Relaxed structures: Na2Ti6O13

In Na2Ti6O13, one Ti atom in 12 (site 2 of 3) was replaced by Zr, Sb or Ta. All runs used one cell of 42 atoms, in which the atoms and the lattice relaxed.

Na2Ti6O13 (P-1), relaxed in r2SCAN:
{"group": "P-1", "cell": {"a": 3.727, "b": 7.778, "c": 9.204, "alpha": 81.29, "beta": 90.0, "gamma": 76.14}, "sites": [["Na", "2i", 0.4618, 0.0766, 0.2665], ["O", "1a", 0, 0, 0], ["O", "2i", 0.0699, 0.8603, 0.2917], ["O", "2i", 0.1262, 0.7476, 0.6142], ["O", "2i", 0.1626, 0.6748, 0.9127], ["O", "2i", 0.2407, 0.5186, 0.2464], ["O", "2i", 0.2974, 0.4051, 0.571], ["O", "2i", 0.3557, 0.2885, 0.882], ["Ti", "2i", 0.1148, 0.7705, 0.0956], ["Ti", "2i", 0.1655, 0.6691, 0.4355], ["Ti", "2i", 0.227, 0.546, 0.7696]]}

Na2Ti6O13 (started in P-1), relaxed in PBEsol (doubtful: it relaxed to a cell whose proportions differ from the given one's by over 8%):
{"group": "C2/m", "cell": {"a": 15.07, "b": 3.727, "c": 9.168, "beta": 98.97}, "sites": [["Na", "4i", 0.0381, 0.5, 0.7344], ["O", "2a", 0, 0, 0], ["O", "4i", 0.0699, 0, 0.2921], ["O", "4i", 0.1265, 0, 0.6147], ["O", "4i", 0.1439, 0.5, 0.1185], ["O", "4i", 0.1634, 0, 0.9138], ["O", "4i", 0.2024, 0.5, 0.4293], ["O", "4i", 0.2406, 0, 0.2471], ["Ti", "4i", 0.115, 0, 0.0964], ["Ti", "4i", 0.166, 0, 0.4357], ["Ti", "4i", 0.2276, 0, 0.7695]]}

Na2Ti6O13 (P-1), relaxed in r2SCAN+D3(BJ)-ATM:
{"group": "P-1", "cell": {"a": 3.72, "b": 7.745, "c": 9.187, "alpha": 81.39, "beta": 90.0, "gamma": 76.1}, "sites": [["Na", "2i", 0.4614, 0.0772, 0.2668], ["O", "1a", 0, 0, 0], ["O", "2i", 0.0691, 0.8618, 0.292], ["O", "2i", 0.1255, 0.7491, 0.6145], ["O", "2i", 0.1626, 0.6748, 0.913], ["O", "2i", 0.2408, 0.5183, 0.247], ["O", "2i", 0.2976, 0.4048, 0.5708], ["O", "2i", 0.3558, 0.2883, 0.8815], ["Ti", "2i", 0.1148, 0.7705, 0.096], ["Ti", "2i", 0.165, 0.67, 0.4357], ["Ti", "2i", 0.2269, 0.5463, 0.7692]]}

Zr substituting for Ti (site 2 of 3) in Na2Ti6O13 (P-1), 1 in 12, relaxed in r2SCAN:
42
Lattice="0.0015 -7.4926 0.0001 7.5589 -1.8746 0.0295 -1.3972 3.7464 9.1495" pbc="T T T"
O 5.006 -5.633 0.814
O 5.024 -1.861 0.821
Ti 1.569 -7.493 0.866
Ti 1.604 -3.744 0.917
O 2.006 -5.627 1.109
O 2.01 -1.867 1.107
Ti 3.801 -5.618 2.097
Ti 3.813 -1.876 2.103
O 3.312 -3.745 2.253
O 3.273 -0.002 2.256
Na 6.543 -7.465 2.364
Na 6.542 -3.78 2.359
O 0.507 -0.006 2.518
O 0.65 -3.744 2.691
O 5.089 -5.639 3.524
O 5.084 -1.853 3.542
O 2.471 -5.569 3.938
O 2.472 -1.926 3.944
Ti 1.886 -3.746 4.015
Zr 1.793 -0.002 4.016
Ti 4.279 -5.617 5.172
O 3.721 -3.747 5.25
Ti 4.275 -1.877 5.188
O 3.681 -0.001 5.256
O 1.069 -3.749 5.653
O 0.975 -0.001 5.831
O 5.519 -5.626 6.455
O 5.515 -1.868 6.489
Na -0.472 -1.894 6.78
Na -0.471 1.895 6.769
O 2.894 -5.624 6.925
O 2.89 -1.871 6.926
Ti 2.386 -3.746 7.063
Ti 2.369 -0.003 7.12
O 4.183 -3.744 8.083
O 4.2 -0.003 8.096
Ti 4.59 -1.874 8.286
Ti 4.571 1.875 8.272
O 1.244 -3.748 8.382
O 1.302 -0.003 8.503
O -1.346 -3.734 9.006
O -1.36 -0.006 9.122

Zr substituting for Ti (site 2 of 3) in Na2Ti6O13 (P-1), 1 in 12, relaxed in r2SCAN+D3(BJ)-ATM:
42
Lattice="0.0022 -7.4754 0.0001 7.5271 -1.8711 0.0317 -1.3889 3.738 9.1367" pbc="T T T"
O 4.989 -5.619 0.817
O 5.008 -1.859 0.825
Ti 1.565 -7.476 0.87
Ti 1.599 -3.736 0.921
O 2 -5.613 1.11
O 2.003 -1.864 1.109
Ti 3.788 -5.606 2.099
Ti 3.801 -1.871 2.105
Na 6.51 -7.45 2.348
Na 6.508 -3.774 2.345
O 3.305 -3.736 2.254
O 3.265 -0.003 2.257
O 0.494 -0.008 2.516
O 0.638 -3.735 2.688
O 5.079 -5.626 3.52
O 5.074 -1.849 3.538
O 2.46 -5.557 3.934
O 2.461 -1.921 3.94
Ti 1.873 -3.738 4.01
Zr 1.779 -0.003 4.012
Ti 4.266 -5.605 5.165
O 3.707 -3.738 5.241
Ti 4.262 -1.872 5.182
O 3.667 -0.002 5.249
O 1.054 -3.74 5.646
O 0.96 -0.001 5.825
O 5.506 -5.613 6.447
O 5.502 -1.865 6.481
Na -0.465 -1.891 6.786
Na -0.464 1.893 6.773
O 2.881 -5.611 6.916
O 2.877 -1.866 6.916
Ti 2.376 -3.737 7.05
Ti 2.36 -0.003 7.108
O 4.17 -3.736 8.064
O 4.184 -0.003 8.085
Ti 4.572 -1.871 8.272
Ti 4.553 1.87 8.259
O 1.243 -3.739 8.373
O 1.306 -0.004 8.496
O -1.333 -3.723 8.989
O -1.349 -0.006 9.107

Sb substituting for Ti (site 2 of 3) in Na2Ti6O13 (P-1), 1 in 12, relaxed in r2SCAN:
42
Lattice="0.0008 -7.501 0.0003 7.5727 -1.8761 0.0075 -1.4261 3.7503 9.1407" pbc="T T T"
Ti 1.597 -7.503 0.841
O 4.979 -5.656 0.793
O 4.982 -1.843 0.795
Ti 1.603 -3.751 0.882
O 2.02 -5.633 1.103
O 2.02 -1.869 1.101
Ti 3.801 -5.6 2.082
Ti 3.803 -1.902 2.083
O 3.302 -3.751 2.256
O 3.25 -0.001 2.334
Na 6.588 -7.496 2.391
Na 6.612 -3.76 2.427
O 0.556 -0.001 2.634
O 0.623 -3.75 2.681
O 5.086 -5.624 3.524
O 5.081 -1.877 3.531
O 2.434 -5.6 3.935
O 2.434 -1.902 3.94
Ti 1.841 -3.752 3.994
Sb 1.916 0 3.985
Ti 4.287 -5.595 5.172
O 3.709 -3.752 5.216
Ti 4.283 -1.908 5.175
O 3.644 0 5.18
O 1.041 -3.752 5.631
O 1.001 0.001 5.694
O 5.528 -5.644 6.444
O 5.518 -1.855 6.46
Na -0.445 1.882 6.702
Na -0.447 -1.882 6.751
O 2.871 -5.629 6.877
O 2.87 -1.873 6.879
Ti 2.367 -3.75 7.043
Ti 2.374 -0.001 7.097
O 4.168 -3.749 8.037
O 4.136 -0.002 8.074
O 1.196 -3.748 8.344
Ti 4.561 -1.882 8.272
Ti 4.549 1.881 8.265
O 1.195 -0.002 8.39
O -1.417 -3.748 9.102
O -1.419 -0.007 9.134

Sb substituting for Ti (site 2 of 3) in Na2Ti6O13 (P-1), 1 in 12, relaxed in PBEsol (doubtful: it relaxed to a cell whose proportions differ from the given one's by over 8%):
42
Lattice="0.008 -7.5038 0.0007 7.5533 -1.8841 0.0095 -1.4234 3.7525 9.1139" pbc="T T T"
Ti 1.61 -7.509 0.849
O 4.981 -5.653 0.794
O 4.98 -1.851 0.795
Ti 1.612 -3.756 0.896
O 2.019 -5.638 1.098
O 2.015 -1.874 1.1
Ti 3.791 -5.612 2.083
Ti 3.794 -1.899 2.084
O 3.305 -3.755 2.247
Na 6.59 -3.797 2.319
O 3.236 -0.004 2.291
Na 6.562 -7.501 2.354
O 0.518 -0.008 2.564
O 0.639 -3.758 2.665
O 5.076 -5.648 3.512
O 5.065 -1.854 3.523
O 2.452 -5.593 3.922
O 2.447 -1.921 3.928
Ti 1.863 -3.758 3.984
Sb 1.858 -0.006 3.985
Ti 4.266 -5.608 5.153
O 3.714 -3.755 5.211
Ti 4.257 -1.9 5.16
O 3.636 -0.002 5.2
O 1.056 -3.76 5.619
O 0.969 -0.005 5.746
O 5.509 -5.643 6.432
O 5.494 -1.858 6.456
Na -0.457 -1.882 6.738
Na -0.456 1.898 6.721
O 2.873 -5.633 6.868
O 2.867 -1.878 6.872
Ti 2.373 -3.756 7.02
Ti 2.377 -0.004 7.083
O 4.167 -3.752 8.026
O 4.143 -0.005 8.064
Ti 4.556 -1.884 8.241
Ti 4.542 1.878 8.233
O 1.201 -3.758 8.321
O 1.224 -0.004 8.403
O -1.398 -3.754 9.052
O -1.403 0.002 9.103

Sb substituting for Ti (site 2 of 3) in Na2Ti6O13 (P-1), 1 in 12, relaxed in r2SCAN+D3(BJ)-ATM:
42
Lattice="0.002 -7.487 0.0003 7.5396 -1.8738 0.0134 -1.4132 3.7436 9.1238" pbc="T T T"
Ti 1.592 -7.489 0.844
O 4.958 -5.648 0.79
O 4.961 -1.838 0.793
Ti 1.595 -3.744 0.888
O 2.01 -5.623 1.107
O 2.009 -1.866 1.106
Ti 3.787 -5.59 2.084
Ti 3.79 -1.899 2.085
O 3.291 -3.744 2.261
O 3.239 -0.001 2.335
Na 6.555 -7.484 2.395
Na 6.578 -3.757 2.43
O 0.544 -0.002 2.633
O 0.612 -3.744 2.681
O 5.079 -5.615 3.518
O 5.074 -1.872 3.525
O 2.425 -5.591 3.932
O 2.424 -1.899 3.937
Ti 1.83 -3.746 3.991
Sb 1.902 -0.001 3.983
Ti 4.28 -5.586 5.164
O 3.699 -3.745 5.206
Ti 4.276 -1.903 5.167
O 3.634 0 5.172
O 1.03 -3.746 5.625
O 0.989 -0.001 5.689
O 5.521 -5.634 6.433
O 5.511 -1.851 6.449
Na -0.437 -1.878 6.738
Na -0.434 1.881 6.695
O 2.863 -5.619 6.863
O 2.862 -1.87 6.864
Ti 2.362 -3.744 7.029
Ti 2.368 -0.001 7.085
O 4.16 -3.743 8.02
O 4.128 -0.003 8.059
Ti 4.537 1.877 8.25
O 1.2 -3.743 8.335
Ti 4.549 -1.878 8.256
O 1.197 -0.002 8.381
O -1.402 -3.74 9.084
O -1.405 -0.006 9.116

Ta substituting for Ti (site 2 of 3) in Na2Ti6O13 (P-1), 1 in 12, spin-polarized, relaxed in r2SCAN:
42
Lattice="0.0034 -7.4713 -0.0002 7.5774 -1.8713 0.0061 -1.4297 3.7365 9.1562" pbc="T T T"
Ti 1.636 -7.472 0.796
O 4.996 -5.62 0.813
O 4.995 -1.854 0.813
Ti 1.611 -3.736 0.88
O 2.024 -5.612 1.102
O 2.021 -1.862 1.098
Ti 3.812 -5.593 2.098
Ti 3.815 -1.881 2.1
O 3.298 -3.737 2.283
O 3.273 -0.002 2.31
Na 6.572 -7.454 2.366
Na 6.579 -3.767 2.389
O 0.623 -3.737 2.696
O 0.545 -0.003 2.692
O 5.087 -5.603 3.539
O 5.082 -1.867 3.545
O 2.422 -5.603 3.938
O 2.419 -1.872 3.94
Ti 1.856 -3.738 3.985
Ta 1.85 -0.002 3.995
Ti 4.295 -5.591 5.193
O 3.696 -3.737 5.227
Ti 4.292 -1.881 5.197
O 3.678 -0.001 5.213
O 1.043 -3.741 5.615
O 0.998 -0.001 5.664
O 5.539 -5.609 6.459
O 5.536 -1.862 6.469
Na -0.465 1.885 6.743
Na -0.462 -1.878 6.776
O 2.869 -5.609 6.877
O 2.865 -1.865 6.875
Ti 2.375 -3.736 7.021
Ti 2.396 -0.002 7.115
O 4.146 -3.735 8.06
O 4.14 -0.003 8.084
O 1.195 -3.734 8.335
Ti 4.566 -1.881 8.295
Ti 4.554 1.877 8.292
O 1.213 -0.004 8.394
O -1.406 -3.724 9.12
O -1.413 -0.009 9.152

Ta substituting for Ti (site 2 of 3) in Na2Ti6O13 (P-1), 1 in 12, spin-polarized, relaxed in PBEsol (doubtful: it relaxed to a cell whose proportions differ from the given one's by over 8%):
42
Lattice="0.0034 -7.4855 -0.0003 7.547 -1.8748 0.0131 -1.4155 3.7438 9.1088" pbc="T T T"
Ti 1.638 -7.487 0.797
O 4.955 -5.629 0.789
O 4.955 -1.86 0.789
Ti 1.615 -3.744 0.878
O 1.987 -5.623 1.116
O 1.986 -1.864 1.115
Ti 3.78 -5.603 2.091
Ti 3.782 -1.885 2.094
O 3.278 -3.744 2.27
O 3.252 -0.002 2.291
Na 6.561 -7.466 2.363
Na 6.573 -3.775 2.361
O 0.619 -3.744 2.692
O 0.534 -0.002 2.686
O 5.063 -5.617 3.513
O 5.057 -1.867 3.518
O 2.412 -5.612 3.926
O 2.409 -1.876 3.928
Ti 1.857 -3.745 3.969
Ta 1.85 -0.002 3.981
Ti 4.278 -5.601 5.168
O 3.691 -3.743 5.199
Ti 4.274 -1.885 5.173
O 3.673 0 5.188
O 1.05 -3.748 5.602
O 1 -0.001 5.654
O 5.527 -5.618 6.423
O 5.525 -1.868 6.431
Na -0.47 -1.88 6.747
Na -0.474 1.886 6.733
O 2.875 -5.618 6.855
O 2.871 -1.869 6.853
Ti 2.391 -3.743 6.983
Ti 2.412 -0.001 7.075
O 4.169 -3.743 8.004
O 4.164 -0.002 8.024
O 1.22 -3.742 8.317
Ti 4.548 -1.884 8.255
Ti 4.535 1.88 8.253
O 1.239 -0.002 8.375
O -1.391 -3.738 9.073
O -1.398 -0.004 9.102

Ta substituting for Ti (site 2 of 3) in Na2Ti6O13 (P-1), 1 in 12, spin-polarized, relaxed in r2SCAN+D3(BJ)-ATM:
42
Lattice="0.0025 -7.4588 0.0001 7.5433 -1.8672 0.0117 -1.4162 3.7297 9.1387" pbc="T T T"
Ti 1.627 -7.46 0.802
O 4.973 -5.61 0.811
O 4.973 -1.849 0.811
Ti 1.602 -3.73 0.885
O 2.011 -5.602 1.106
O 2.008 -1.859 1.104
Ti 3.797 -5.584 2.099
Ti 3.8 -1.877 2.101
O 3.286 -3.73 2.286
O 3.261 -0.002 2.312
Na 6.538 -7.441 2.364
Na 6.545 -3.76 2.392
O 0.611 -3.731 2.694
O 0.533 -0.003 2.689
O 5.078 -5.595 3.532
O 5.074 -1.864 3.538
O 2.411 -5.593 3.935
O 2.409 -1.869 3.937
Ti 1.843 -3.731 3.981
Ta 1.837 -0.002 3.992
Ti 4.286 -5.582 5.184
O 3.686 -3.73 5.217
Ti 4.284 -1.878 5.188
O 3.668 -0.001 5.205
O 1.03 -3.733 5.609
O 0.986 0 5.659
O 5.53 -5.6 6.448
O 5.527 -1.859 6.459
Na -0.452 1.882 6.735
Na -0.45 -1.876 6.768
O 2.859 -5.599 6.862
O 2.856 -1.862 6.861
Ti 2.368 -3.73 7.008
Ti 2.39 -0.002 7.102
O 4.136 -3.728 8.043
O 4.131 -0.003 8.068
O 1.197 -3.73 8.326
Ti 4.552 -1.877 8.278
Ti 4.541 1.875 8.276
O 1.213 -0.003 8.384
O -1.393 -3.717 9.102
O -1.4 -0.011 9.134
